LiZn2GaO4 (I-42m)

LiZn2GaO4 was derived from LiZn2AlO4 (I-42m) by replacing Al by Ga.

How was it computed?
VASP relaxed the cell in r2SCAN, with PBE PAW potentials (Li_sv, O, Zn, Ga_d), a 520 eV cutoff, Gaussian smearing of 0.02 eV. That geometry also served for G0W0@HSE06 (VASP).

Computing times, on virtual CPUs of a shared AMD EPYC server
Method | k-points | One run
r2SCAN (VASP) | 8×8×8 | 5.9 min on 2 CPUs
TM (VASP) | 8×8×8 | 88 min on 1 CPU
HSE06 (VASP) | 5×5×5 | 18 min on 16 CPUs
G0W0@HSE06 (VASP) | 3×3×3 | 15 min on 16 CPUs
evGW0@PBEsol (VASP) | 3×3×3 | 5.6 min on 16 CPUs
One run is the wall time to compute the 8-atom cell from scratch, at fixed geometry with those k-points, plus any analysis of its bands, orbitals and charges, which differs between methods.

The G0W0@HSE06 gap is rough, as its basis and k-mesh aren't fully converged. For the thermal conductivity, force constants were fitted to randomly displaced supercells, with k-meshes of their own, for the phonons' Boltzmann equation with three-phonon, four-phonon and isotope scattering. The crystal is perfect, ordered and at its 0 K volume, and conduction and scattering by electrons are left out. With r2SCAN or PBEsol, half of about 90 measured crystals came within a fifth and nine in ten within a factor of 2, not counting the softest and most anharmonic, for which no value is given. Where no program gave Born charges under r2SCAN, PBEsol's were used, which in eleven tests changed a value by up to 4%. A learned potential lacks long-range dipole forces, and is typically 10 to 25% from DFT.

What does the calculation predict?
Property | Method and value
Band gap (eV) | r2SCAN gives 2.33, G0W0@HSE06 gives 4.39
Formation energy (eV/atom) | r2SCAN gives −1.945
Volume per atom (Å³) | r2SCAN gives 11.33
Mean lattice thermal conductivity at 300 K (W/(m K)) | r2SCAN gives 23.9

In r2SCAN the gap is direct; the valence edge is mainly O p and Zn d; the conduction edge is mainly O s and Zn s. The self-consistent evGW0@PBEsol in the program VASP gives a band gap of 3.98 eV.

What is known of its stability?
At 0 K, PBEsol in the program VASP finds no imaginary vibration at the zone centre.

Where are the atoms?
The crystal is tetragonal (I-42m). Its primitive cell in fractional coordinates:
a, b, c = 5.475, 5.475, 5.475 Å; α, β, γ = 131.3°, 131.3°, 71.34°
Li 0 0 0
O 0.1412 0.6183 0
O 0.3817 0.3817 0.5229
O 0.6183 0.1412 0
O 0.8588 0.8588 0.4771
Ga 0.5 0.5 0
Zn 0.25 0.75 0.5
Zn 0.75 0.25 0.5